Relaxed structures: IrCuAl2

The amount of Si in strained IrCuAl2 was varied, by putting it in place of one Al atom in cells of 32, 16 and 8 atoms. In each cell the atoms and the lattice normal to the strained plane relaxed.

Si substituting for Al in IrCuAl2 (Pmmm), under -3% of biaxial strain in the (100) plane, 6.25% Si, relaxed in PBE (VASP):
{"group": "Fmm2", "cell": {"a": 11.627, "b": 12.757, "c": 11.701}, "sites": [["Al", "4a", 0, 0, 0.1234], ["Al", "4a", 0, 0, 0.6213], ["Al", "4a", 0, 0, 0.8717], ["Al", "8b", 0.25, 0.25, 0.1247], ["Al", "8b", 0.25, 0.25, 0.3743], ["Al", "8c", 0, 0.2461, 0.1256], ["Al", "8c", 0, 0.2463, 0.8747], ["Al", "8d", 0.2447, 0, 0.8767], ["Al", "8d", 0.2486, 0, 0.1241], ["Cu", "16e", 0.1234, 0.1246, 0.9998], ["Cu", "16e", 0.1258, 0.126, 0.4991], ["Ir", "16e", 0.1235, 0.1201, 0.2576], ["Ir", "16e", 0.1251, 0.1257, 0.7449], ["Si", "4a", 0, 0, 0.378]]}

Si substituting for Al in IrCuAl2 (Pmmm), under -3% of biaxial strain in the (100) plane, 12.5% Si, relaxed in PBE (VASP):
{"group": "Fmm2", "cell": {"a": 6.425, "b": 11.627, "c": 11.701}, "sites": [["Al", "4a", 0, 0, 0.1163], ["Al", "4a", 0, 0, 0.6351], ["Al", "4a", 0, 0, 0.8773], ["Al", "8c", 0, 0.2424, 0.8768], ["Al", "8c", 0, 0.2494, 0.1239], ["Cu", "16e", 0.2291, 0.1207, 0.4982], ["Ir", "16e", 0.2394, 0.1242, 0.2525], ["Si", "4a", 0, 0, 0.3672]]}

Si substituting for Al in IrCuAl2 (Pmmm), under -3% of biaxial strain in the (100) plane, 25% Si, relaxed in PBE (VASP):
8
Lattice="-2.9068 0 -3.2035 -2.9068 0 3.2035 -2.9068 5.8505 0" pbc="T T T"
Cu -4.36 0.019 -1.602
Ir -4.36 2.878 -1.602
Al -5.814 1.436 0
Si -2.907 1.497 0
Al -5.814 4.398 0
Al -2.907 4.425 0
Cu -4.36 0.019 1.602
Ir -4.36 2.878 1.602
